BaAl2Ti2O8 (P-3)

The starting structure is a calculated one, made by putting other elements into a structure from the Materials Project or the Crystallography Open Database and relaxing it with the learned potential PET-OMat.

How was it computed?
Structure relaxed by HSE06 in a DFT program. Also run on that structure: the hybrid HSEsol+SOC. Relaxed separately: r2SCAN and the machine-learned potential SevenNet-l3i5.

Computing times, on virtual CPUs of a shared AMD EPYC server
Method | k-points | One run
HSE06 | 6×6×3 | 66 s on 2 CPUs
r2SCAN | 6×6×3 | 30 s on 1 CPU
r2SCAN+D3(BJ) | 6×6×3 | 21 s on 1 CPU
HSEsol+SOC | 3×3×2 | 2.6 min on 2 CPUs
SevenNet-l3i5 | n/a | under 1 s on 1 CPU
One run is the wall time to compute the 13-atom cell from scratch, at fixed geometry with those k-points, plus any analysis of its bands, orbitals and charges, which differs between methods. Semilocal runs correct the energies, forces and stresses of HSEsol+SOC for a coarse k-mesh, and a single run's time leaves them out.

HSEsol is HSE06's screened hybrid on PBEsol in place of PBE.

What does the calculation predict?
Property | Method and value
Band gap (eV) | HSE06 gives 6.58, r2SCAN gives 5.29, HSEsol+SOC gives 6.51
Formation energy (eV/atom) | HSE06 gives −3.200, r2SCAN gives −3.308, SevenNet-l3i5 gives −3.080
Volume per atom (Å³) | HSE06 gives 16.37, r2SCAN gives 16.36, SevenNet-l3i5 gives 16.92
Bulk modulus (GPa) | SevenNet-l3i5 gives 67
Harmonic-mean electron mass (m_e) | HSEsol+SOC gives 0.630
Shear modulus (GPa) | SevenNet-l3i5 gives 27
Debye temperature from elasticity (K) | SevenNet-l3i5 gives 381
Highest TO phonon at Γ (cm⁻¹) | SevenNet-l3i5 gives 966

What is known of its stability?
At 0 K, PBEsol in a DFT program finds no imaginary vibration at the zone centre.

Where are the atoms?
Trigonal, P-3 (No. 147), with a = 5.534 Å, c = 8.023 Å
O 2d (1/3, 2/3, 0.497), 6g (0.0054, 0.4116, 0.203)
Al 2d (1/3, 2/3, 0.281)
Ti 2d (2/3, 1/3, 0.285)
Ba 1a (0, 0, 0)

Ba has 6 O at 2.79 Å; Ti has 4 O at 1.75 to 1.82 Å; Al has 4 O at 1.73 to 1.76 Å.